Computed properties of SnTi2CGe2 (I-4m2)

This crystal was derived from SnSi2CGe2 (I-4m2; itself made from SiGe by substitution) by replacing Si by Ti.

Method
We optimised the atoms and lattice with plane-wave PBEsol in our DFT code, keeping the symmetry. For comparison we relaxed it with the hybrid HSE06 (our DFT code).

Computing times, on virtual CPUs of a shared AMD EPYC server
Method | k-points | One run
PBEsol (our DFT code) | 11×11×11 | 91 s on 1 CPU
HSE06 (our DFT code) | 9×9×9 | 96 s on 8 CPUs
PBEsol+DMFT (w2dynamics) | 10×10×10 | not given
One run is the wall time to compute the 6-atom cell from scratch, at fixed geometry with those k-points, plus any analysis of its bands, orbitals and charges, which differs between methods. DMFT's k-points and times are for primitive cells, which can have fewer atoms, and one run covers its bands and all the iterations of its loop.

A machine-learned potential finds that this structure, once disturbed, distorts and gains at least 45 meV per atom. The formation energy's elemental references include diamond-cubic C. HSE06 tends to make a metal's bands too wide and its moments too large, so a GGA is often nearer to measurement. The density of states is a broadened average over interpolated bands, and can be 20% or more from the value at the Fermi level itself.

Structure
The crystal is tetragonal (I-4m2). Its primitive cell in POSCAR format:
SnTi2CGe2
1.0
0 -3.7432 0
-3.7432 0 0
1.8716 -1.8716 -8.7353
C Ti Ge Sn
1 2 2 1
Direct
0.75 0.75 0.5
0.7927 0.2073 0.4145
0.2073 0.7927 0.5855
0.1058 0.3942 0.7883
0.3942 0.1058 0.2117
0.5 0.5 0

Properties
Property | Method and value
Formation energy (eV/atom) | PBEsol gives 0.101, HSE06 gives 0.080
Volume per atom (Å³) | PBEsol gives 20.40, HSE06 gives 20.63
Bulk modulus (GPa) | PBEsol gives 88
Density of states at E_F (states/eV per atom) | PBEsol gives 0.53, HSE06 gives 0.35
Shear modulus (GPa) | PBEsol gives 14
Debye temperature from elasticity (K) | PBEsol gives 205

It has no band gap in PBEsol, and the states at the Fermi level are mainly Ti d and Ge p. It has none in HSE06 either. r2SCAN in our DFT code has no result, as its relaxation didn't settle in 14 steps. MS-B86bl in the program VASP has no result, as its relaxation didn't settle in 14 steps. Dynamical mean-field theory (PBEsol+DMFT in w2dynamics; U = 3.7 eV and J = 0.57 eV on Ti d) describes the paramagnet at 600 K. Such results depend on U and J. The paramagnet is a Fermi liquid. It has a mass enhancement of 1.1 and no large unscreened d moment.

Stability
At 0 K, PBEsol finds no imaginary vibration at the zone centre. In PBEsol it is unstable against its elements.